Relaxed structures: MgSc3N

In MgSc3N, one N atom in 6 (site 2 of 2) was replaced by O, S or As. All runs used one cell of 30 atoms, in which the atoms and the lattice relaxed.

MgSc3N (P1), relaxed in r2SCAN:
30
Lattice="-0.413 -3.2164 5.5796 0.4157 -6.4329 -5.5794 10.6009 1.6053 0.0369" pbc="T T T"
Sc 2.754 -4.825 -4.479
N 1.499 -6.434 -3.632
Sc 5.509 -6.434 -3.321
Sc 5.508 -3.217 -3.321
Sc 10.77 -3.22 -2.806
Mg 8.036 -4.826 -2.152
Mg 8.035 -1.61 -2.152
Sc 2.555 -6.434 -1.713
Sc 2.554 -3.217 -1.713
N 1.317 -8.042 -0.879
N 1.316 -4.826 -0.879
N 1.315 -1.609 -0.879
Mg 5.197 -8.042 -0.493
Mg 5.196 -4.826 -0.493
Mg 5.195 -1.609 -0.493
Sc 0.002 -6.434 0
Sc 0.001 -3.218 0
Sc 0 -0.001 0
Sc 7.774 -6.434 0.619
Sc 7.773 -3.218 0.619
Sc 7.772 -0.001 0.619
Sc 2.341 -4.825 1.1
Sc 2.34 -1.609 1.1
N 1.085 -6.434 1.948
N 1.084 -3.217 1.948
Sc 5.094 -3.217 2.258
Sc 10.356 -3.22 2.774
Sc 10.355 -0.004 2.774
Mg 7.621 -1.61 3.428
Sc 2.14 -3.217 3.867

MgSc3N (P1), relaxed in PBEsol:
30
Lattice="-0.4258 -3.1908 5.5145 0.4286 -6.3806 -5.5137 10.5266 1.5922 0.0065" pbc="T T T"
Sc 2.753 -4.786 -4.413
N 1.494 -6.381 -3.583
Sc 5.478 -6.381 -3.303
Sc 5.477 -3.19 -3.304
Sc 10.714 -3.194 -2.791
Mg 7.992 -4.788 -2.182
Mg 7.991 -1.597 -2.183
Sc 2.542 -6.381 -1.679
Sc 2.541 -3.191 -1.68
N 1.305 -7.977 -0.856
N 1.304 -4.786 -0.856
N 1.303 -1.596 -0.856
Mg 5.148 -7.977 -0.513
Mg 5.147 -4.787 -0.513
Mg 5.146 -1.596 -0.513
Sc 0.006 -6.382 0.003
Sc 0.005 -3.192 0.002
Sc 0.004 -0.001 0.002
Sc 7.716 -6.384 0.563
Sc 7.715 -3.194 0.563
Sc 7.715 -0.003 0.563
Sc 2.326 -4.786 1.101
Sc 2.326 -1.596 1.101
N 1.068 -6.381 1.931
N 1.067 -3.191 1.931
Sc 5.05 -3.191 2.211
Sc 10.287 -3.194 2.723
Sc 10.286 -0.003 2.723
Mg 7.565 -1.598 3.332
Sc 2.114 -3.191 3.835

MgSc3N (P1), relaxed in HSE06:
30
Lattice="-0.3972 -3.2087 5.5897 0.4015 -6.4202 -5.591 10.5753 1.6001 0.0643" pbc="T T T"
Sc 10.975 -4.821 -5.523
N 1.496 -6.421 -3.642
Sc 5.483 -6.423 -3.312
Sc 5.482 -3.214 -3.312
Sc 10.732 -3.216 -2.799
Mg 8.003 -4.817 -2.119
Mg 8.002 -1.608 -2.119
Sc 2.537 -6.42 -1.726
Sc 2.535 -3.211 -1.725
N 1.313 -8.025 -0.893
N 1.311 -4.816 -0.893
N 1.31 -1.606 -0.893
Mg 5.191 -8.027 -0.462
Mg 5.19 -4.818 -0.462
Mg 5.189 -1.608 -0.461
Sc 10.577 -4.821 0.067
Sc 10.575 -1.611 0.068
Sc 7.775 -6.419 0.663
Sc 7.774 -3.209 0.663
Sc 7.772 0 0.664
Sc 2.335 -8.024 1.089
Sc 2.334 -4.815 1.089
Sc 2.332 -1.605 1.09
N 1.097 -6.42 1.949
N 1.096 -3.21 1.949
Sc 5.083 -3.213 2.278
Sc 10.334 -3.215 2.791
Sc 10.332 -0.006 2.791
Mg 7.603 -1.607 3.472
Sc 2.137 -3.21 3.865

MgSc3N (P1), relaxed in HSEsol:
30
Lattice="-0.3922 -3.1833 5.5473 0.3959 -6.3686 -5.5482 10.499 1.5879 0.0681" pbc="T T T"
Sc 0.397 -6.37 -5.542
N 1.48 -6.369 -3.611
Sc 5.443 -6.371 -3.291
Sc 5.442 -3.187 -3.29
Sc 10.656 -3.19 -2.766
Mg 7.944 -4.778 -2.102
Mg 7.943 -1.594 -2.102
Sc 2.521 -6.369 -1.71
Sc 2.52 -3.185 -1.71
N 1.3 -7.961 -0.882
N 1.299 -4.777 -0.882
N 1.298 -1.593 -0.882
Mg 5.151 -7.963 -0.464
Mg 5.15 -4.779 -0.463
Mg 5.148 -1.595 -0.463
Sc 0.004 -6.369 0.005
Sc 0.002 -3.185 0.005
Sc 7.714 -6.368 0.659
Sc 7.713 -3.184 0.66
Sc 7.712 0 0.66
Sc 2.32 -7.961 1.084
Sc 2.319 -4.777 1.084
Sc 2.318 -1.593 1.085
N 1.087 -6.369 1.936
N 1.086 -3.185 1.937
Sc 5.049 -3.186 2.257
Sc 10.263 -3.189 2.782
Sc 10.262 -0.005 2.782
Mg 7.549 -1.593 3.446
Sc 2.127 -3.184 3.838

O substituting for N (site 2 of 2) in MgSc3N (P1), 1 in 6, relaxed in r2SCAN:
30
Lattice="-0.4113 -3.2184 5.5705 0.414 -6.4367 -5.5701 10.5787 1.6062 0.0381" pbc="T T T"
Sc 0.416 -6.435 -5.56
Sc 2.754 -4.824 -4.468
N 1.494 -6.429 -3.61
Sc 5.499 -6.437 -3.316
Sc 5.493 -3.217 -3.318
Sc 10.726 -3.222 -2.818
Mg 8.03 -4.826 -2.158
Mg 8.029 -1.611 -2.159
Sc 2.56 -6.455 -1.707
Sc 2.556 -3.198 -1.708
N 1.318 -8.04 -0.874
O 1.318 -4.828 -0.878
N 1.314 -1.616 -0.871
Mg 5.187 -8.051 -0.497
Mg 5.172 -4.828 -0.493
Mg 5.188 -1.609 -0.493
Sc 10.57 -4.848 0.051
Sc 10.568 -1.6 0.052
Sc 7.755 -6.437 0.602
Sc 7.779 -3.221 0.601
Sc 7.757 0.003 0.606
Sc 2.338 -4.83 1.126
Sc 2.335 -1.613 1.103
N 1.077 -3.222 1.945
N 1.076 -6.443 1.954
Sc 5.083 -3.223 2.246
Sc 10.326 -3.228 2.775
Sc 10.328 0.002 2.777
Mg 7.607 -1.612 3.409
Sc 2.135 -3.222 3.862

O substituting for N (site 2 of 2) in MgSc3N (P1), 1 in 6, relaxed in PBEsol:
30
Lattice="-0.4266 -3.1893 5.5086 0.4291 -6.3774 -5.5077 10.5028 1.5917 0.0032" pbc="T T T"
Sc 0.435 -6.375 -5.503
Sc 2.757 -4.781 -4.408
N 1.491 -6.371 -3.572
Sc 5.469 -6.378 -3.29
Sc 5.462 -3.186 -3.293
Sc 10.675 -3.192 -2.815
Mg 7.986 -4.782 -2.185
Mg 7.984 -1.597 -2.186
Sc 2.545 -6.393 -1.683
Sc 2.542 -3.172 -1.684
N 1.305 -7.966 -0.856
O 1.304 -4.784 -0.859
N 1.3 -1.601 -0.854
Mg 5.136 -7.975 -0.51
Mg 5.124 -4.783 -0.506
Mg 5.136 -1.595 -0.507
Sc 10.5 -4.802 0.011
Sc 10.498 -1.587 0.01
Sc 7.715 -3.193 0.549
Sc 7.695 -6.379 0.551
Sc 7.696 0 0.553
Sc 2.324 -4.785 1.122
Sc 2.322 -1.596 1.101
N 1.059 -6.383 1.929
N 1.058 -3.192 1.921
Sc 5.036 -3.193 2.21
Sc 10.254 -3.196 2.715
Sc 10.256 0 2.715
Mg 7.548 -1.598 3.32
Sc 2.106 -3.193 3.826

O substituting for N (site 2 of 2) in MgSc3N (P1), 1 in 6, relaxed in HSE06:
30
Lattice="-0.3948 -3.2141 5.5786 0.3993 -6.4306 -5.5797 10.5482 1.6025 0.0665" pbc="T T T"
Sc 0.4 -6.429 -5.56
N 1.491 -6.421 -3.616
Sc 5.469 -6.433 -3.312
Sc 5.463 -3.217 -3.31
Sc 10.682 -3.222 -2.809
Mg 7.993 -4.822 -2.126
Mg 7.991 -1.612 -2.126
Sc 2.542 -6.453 -1.715
Sc 2.537 -3.191 -1.714
N 1.312 -8.034 -0.887
O 1.319 -4.823 -0.894
N 1.308 -1.613 -0.883
Mg 5.181 -8.044 -0.473
Mg 5.165 -4.825 -0.468
Mg 5.183 -1.608 -0.468
Sc 10.541 -4.845 0.086
Sc 10.537 -1.599 0.09
Sc 7.751 -6.431 0.645
Sc 7.782 -3.216 0.644
Sc 7.754 0.004 0.651
Sc 2.332 -8.031 1.091
Sc 2.325 -4.826 1.116
Sc 2.325 -1.613 1.093
N 1.085 -6.437 1.959
N 1.087 -3.218 1.952
Sc 5.07 -3.222 2.258
Sc 10.299 -3.229 2.795
Sc 10.302 0.003 2.799
Mg 7.585 -1.611 3.45
Sc 2.132 -3.219 3.861

O substituting for N (site 2 of 2) in MgSc3N (P1), 1 in 6, relaxed in HSEsol:
30
Lattice="-0.3936 -3.1884 5.5334 0.3981 -6.3786 -5.5341 10.4728 1.5896 0.0627" pbc="T T T"
Sc 0.401 -6.377 -5.513
Sc 2.711 -4.779 -4.446
N 1.478 -6.37 -3.584
Sc 5.433 -6.38 -3.291
Sc 5.427 -3.191 -3.29
Sc 10.611 -3.196 -2.78
Mg 7.938 -4.783 -2.119
Mg 7.936 -1.599 -2.119
Sc 2.525 -6.398 -1.696
Sc 2.519 -3.169 -1.695
N 1.301 -7.97 -0.874
O 1.305 -4.785 -0.88
N 1.297 -1.599 -0.871
Mg 5.139 -7.979 -0.477
Mg 5.125 -4.786 -0.472
Mg 5.141 -1.595 -0.473
Sc 10.47 -4.804 0.083
Sc 10.467 -1.589 0.086
Sc 7.691 -6.379 0.631
Sc 7.722 -3.19 0.63
Sc 7.694 0.004 0.636
Sc 2.31 -4.787 1.11
Sc 2.31 -1.6 1.089
N 1.075 -6.385 1.946
N 1.075 -3.192 1.939
Sc 5.035 -3.196 2.233
Sc 10.227 -3.202 2.776
Sc 10.23 0.002 2.779
Mg 7.53 -1.597 3.412
Sc 2.118 -3.193 3.834

S substituting for N (site 2 of 2) in MgSc3N (P1), 1 in 6, relaxed in r2SCAN:
30
Lattice="-0.4235 -3.267 5.6637 0.4254 -6.5257 -5.6586 10.6261 1.6301 0.0171" pbc="T T T"
Sc 2.768 -4.879 -4.537
N 1.53 -6.55 -3.732
Sc 5.541 -6.533 -3.38
Sc 5.555 -3.262 -3.365
Sc 10.741 -3.279 -3.027
Mg 8.051 -4.898 -2.176
Mg 8.061 -1.613 -2.175
Sc 2.656 -6.683 -1.833
Sc 2.645 -3.112 -1.811
N 1.331 -8.203 -0.895
S 1.293 -4.897 -0.903
N 1.311 -1.591 -0.892
Mg 5.23 -8.169 -0.489
Mg 5.173 -4.895 -0.503
Mg 5.236 -1.622 -0.488
Sc 0.015 -0.006 -0.005
Sc 10.56 -5.048 0.061
Sc 10.546 -1.491 0.089
Sc 7.765 -6.527 0.598
Sc 7.77 -3.275 0.63
Sc 7.79 0.017 0.638
Sc 2.335 -1.658 1.096
Sc 2.393 -4.894 1.267
N 1.07 -6.531 1.96
N 1.053 -3.245 1.996
Sc 5.091 -3.255 2.318
Sc 10.387 -3.288 2.789
Sc 10.387 0.022 2.798
Mg 7.651 -1.646 3.461
Sc 2.124 -3.263 3.913

S substituting for N (site 2 of 2) in MgSc3N (P1), 1 in 6, relaxed in PBEsol:
30
Lattice="-0.4384 -3.2407 5.5977 0.4403 -6.4721 -5.5921 10.5448 1.6168 -0.0173" pbc="T T T"
Sc 2.768 -4.846 -4.474
N 1.521 -6.496 -3.681
Sc 5.509 -6.478 -3.358
Sc 5.525 -3.235 -3.337
Sc 10.679 -3.255 -3.023
Mg 8.004 -4.858 -2.209
Mg 8.018 -1.6 -2.211
Sc 2.639 -6.629 -1.803
Sc 2.625 -3.087 -1.782
N 1.317 -8.129 -0.873
S 1.29 -4.858 -0.881
N 1.297 -1.586 -0.874
Mg 5.177 -8.103 -0.505
Mg 5.113 -4.855 -0.517
Mg 5.184 -1.606 -0.506
Sc 10.483 -5.008 0.029
Sc 10.471 -1.478 0.053
Sc 7.69 -6.475 0.543
Sc 7.712 -3.248 0.567
Sc 7.722 0.016 0.581
Sc 2.321 -1.639 1.095
Sc 2.379 -4.85 1.27
N 1.054 -6.479 1.941
N 1.037 -3.219 1.973
Sc 5.051 -3.226 2.271
Sc 10.307 -3.252 2.73
Sc 10.308 0.015 2.74
Mg 7.589 -1.631 3.364
Sc 2.095 -3.237 3.881
Sc -0.422 -3.247 5.588

S substituting for N (site 2 of 2) in MgSc3N (P1), 1 in 6, relaxed in HSE06:
30
Lattice="-0.4082 -3.2618 5.6733 0.4108 -6.5175 -5.6695 10.6019 1.6272 0.0439" pbc="T T T"
N 1.534 -6.54 -3.741
Sc 5.516 -6.527 -3.377
Sc 5.527 -3.257 -3.363
Sc 10.713 -3.272 -3.011
Sc 10.775 -6.488 -2.853
Mg 8.019 -4.891 -2.146
Mg 8.028 -1.612 -2.14
Sc 2.631 -6.668 -1.836
Sc 2.621 -3.112 -1.815
N 1.328 -8.199 -0.909
S 1.269 -4.889 -0.914
N 1.311 -1.582 -0.902
Mg 5.225 -8.158 -0.464
Mg 5.167 -4.889 -0.481
Mg 5.23 -1.624 -0.461
Sc 0.015 -0.006 0.009
Sc 10.539 -5.043 0.089
Sc 10.523 -1.489 0.121
Sc 7.774 -6.512 0.638
Sc 7.769 -3.273 0.675
Sc 7.798 0.014 0.675
Sc 2.34 -8.128 1.118
Sc 2.327 -1.66 1.086
Sc 2.375 -4.89 1.246
N 1.082 -6.52 1.963
N 1.066 -3.24 2.005
Sc 5.083 -3.258 2.334
Sc 10.362 -3.293 2.81
Mg 7.634 -1.645 3.498
Sc 2.121 -3.258 3.91

S substituting for N (site 2 of 2) in MgSc3N (P1), 1 in 6, relaxed in HSEsol:
30
Lattice="-0.4025 -3.2359 5.6308 0.4054 -6.4661 -5.6272 10.5229 1.6139 0.0484" pbc="T T T"
N 1.518 -6.488 -3.71
Sc 5.473 -6.476 -3.358
Sc 5.486 -3.233 -3.342
Sc 10.635 -3.248 -2.979
Sc 10.696 -6.438 -2.819
Mg 7.957 -4.853 -2.129
Mg 7.969 -1.6 -2.124
Sc 2.613 -6.614 -1.821
Sc 2.602 -3.088 -1.8
N 1.316 -8.132 -0.897
S 1.261 -4.85 -0.902
N 1.298 -1.571 -0.892
Mg 5.184 -8.094 -0.467
Mg 5.124 -4.851 -0.481
Mg 5.19 -1.613 -0.462
Sc 0.016 -0.005 0.01
Sc 10.462 -5.004 0.097
Sc 10.447 -1.477 0.128
Sc 7.713 -6.462 0.637
Sc 7.711 -3.248 0.67
Sc 7.735 0.016 0.671
Sc 2.325 -8.065 1.112
Sc 2.313 -1.646 1.082
Sc 2.361 -4.85 1.242
N 1.074 -6.469 1.95
N 1.056 -3.214 1.992
Sc 5.048 -3.233 2.314
Sc 10.288 -3.265 2.802
Mg 7.578 -1.631 3.472
Sc 2.111 -3.232 3.883

As substituting for N (site 2 of 2) in MgSc3N (P1), 1 in 6, relaxed in r2SCAN:
30
Lattice="-0.4285 -3.2938 5.7156 0.426 -6.5636 -5.7018 10.6486 1.6457 0.01" pbc="T T T"
Sc 2.767 -4.902 -4.567
N 1.541 -6.608 -3.782
Sc 5.556 -6.57 -3.415
Sc 5.581 -3.275 -3.387
Sc 10.752 -3.301 -3.106
Sc 10.843 -6.536 -2.881
Mg 8.053 -4.93 -2.184
Mg 8.073 -1.607 -2.187
Sc 2.685 -6.784 -1.89
Sc 2.672 -3.08 -1.855
N 1.331 -8.274 -0.901
As 1.313 -4.931 -0.909
N 1.308 -1.584 -0.901
Mg 5.244 -8.219 -0.481
Mg 5.158 -4.922 -0.506
Mg 5.256 -1.625 -0.487
Sc 10.562 -5.123 0.072
Sc 10.545 -1.45 0.111
Sc 7.766 -6.564 0.604
Sc 7.771 -3.298 0.64
Sc 7.803 0.023 0.651
Sc 2.334 -1.682 1.09
Sc 2.404 -4.92 1.337
N 1.063 -6.573 1.978
N 1.047 -3.256 2.026
Sc 5.1 -3.264 2.358
Sc 10.415 -3.31 2.809
Mg 7.671 -1.656 3.49
Sc 2.119 -3.286 3.951
Sc -0.407 -3.303 5.701

As substituting for N (site 2 of 2) in MgSc3N (P1), 1 in 6, relaxed in PBEsol:
30
Lattice="-0.4432 -3.2694 5.6497 0.4426 -6.5125 -5.6344 10.5575 1.6312 -0.0258" pbc="T T T"
Sc 2.766 -4.869 -4.504
N 1.534 -6.554 -3.731
Sc 5.52 -6.521 -3.395
Sc 5.547 -3.251 -3.361
Sc 10.679 -3.281 -3.108
Sc 10.77 -6.49 -2.873
Mg 8 -4.891 -2.217
Mg 8.025 -1.597 -2.221
Sc 2.668 -6.737 -1.86
Sc 2.652 -3.053 -1.824
N 1.317 -8.204 -0.878
As 1.306 -4.895 -0.888
N 1.294 -1.579 -0.885
Mg 5.189 -8.16 -0.498
Mg 5.089 -4.885 -0.52
Mg 5.203 -1.612 -0.507
Sc 10.475 -5.091 0.04
Sc 10.459 -1.436 0.076
Sc 7.683 -6.516 0.548
Sc 7.712 -3.272 0.581
Sc 7.729 0.022 0.598
Sc 2.317 -1.667 1.088
Sc 2.39 -4.879 1.342
N 1.048 -6.525 1.96
N 1.03 -3.233 2.005
Sc 5.057 -3.239 2.306
Sc 10.325 -3.281 2.745
Mg 7.601 -1.643 3.396
Sc 2.089 -3.261 3.919
Sc -0.421 -3.28 5.631

As substituting for N (site 2 of 2) in MgSc3N (P1), 1 in 6, relaxed in HSE06:
30
Lattice="-0.4152 -3.2836 5.7293 0.4117 -6.5479 -5.7182 10.6386 1.6426 0.0351" pbc="T T T"
N 1.546 -6.59 -3.799
Sc 5.536 -6.554 -3.413
Sc 5.557 -3.267 -3.389
Sc 10.74 -3.286 -3.1
Sc 10.823 -6.512 -2.882
Mg 8.03 -4.918 -2.146
Mg 8.048 -1.602 -2.147
Sc 2.665 -6.759 -1.897
Sc 2.655 -3.076 -1.867
N 1.33 -8.256 -0.921
As 1.287 -4.915 -0.926
N 1.309 -1.574 -0.912
Mg 5.245 -8.197 -0.456
Mg 5.162 -4.908 -0.481
Mg 5.256 -1.625 -0.455
Sc 0.025 -0.008 -0.008
Sc 10.552 -5.111 0.094
Sc 10.532 -1.441 0.137
Sc 7.785 -6.539 0.646
Sc 7.78 -3.292 0.689
Sc 7.818 0.018 0.69
Sc 2.337 -8.167 1.138
Sc 2.331 -1.678 1.08
Sc 2.389 -4.911 1.314
N 1.072 -6.553 1.977
N 1.061 -3.244 2.029
Sc 5.096 -3.262 2.377
Sc 10.405 -3.31 2.83
Mg 7.664 -1.654 3.53
Sc 2.116 -3.277 3.948

As substituting for N (site 2 of 2) in MgSc3N (P1), 1 in 6, relaxed in HSEsol:
30
Lattice="-0.4088 -3.2581 5.6856 0.4063 -6.4975 -5.6748 10.5569 1.6289 0.0403" pbc="T T T"
N 1.53 -6.537 -3.767
Sc 5.493 -6.505 -3.394
Sc 5.515 -3.243 -3.365
Sc 10.658 -3.264 -3.067
Sc 10.741 -6.46 -2.845
Mg 7.967 -4.881 -2.128
Mg 7.988 -1.592 -2.131
Sc 2.647 -6.706 -1.882
Sc 2.635 -3.052 -1.851
N 1.317 -8.19 -0.909
As 1.276 -4.877 -0.912
N 1.297 -1.564 -0.901
Mg 5.203 -8.133 -0.459
Mg 5.116 -4.873 -0.48
Mg 5.214 -1.614 -0.457
Sc 0.025 -0.007 -0.006
Sc 10.472 -5.074 0.104
Sc 10.453 -1.428 0.146
Sc 7.722 -6.492 0.647
Sc 7.719 -3.268 0.682
Sc 7.753 0.018 0.684
Sc 2.324 -8.104 1.129
Sc 2.316 -1.666 1.075
Sc 2.374 -4.872 1.311
N 1.065 -6.504 1.965
N 1.052 -3.219 2.016
Sc 5.061 -3.237 2.356
Sc 10.329 -3.283 2.822
Mg 7.608 -1.641 3.503
Sc 2.106 -3.251 3.92
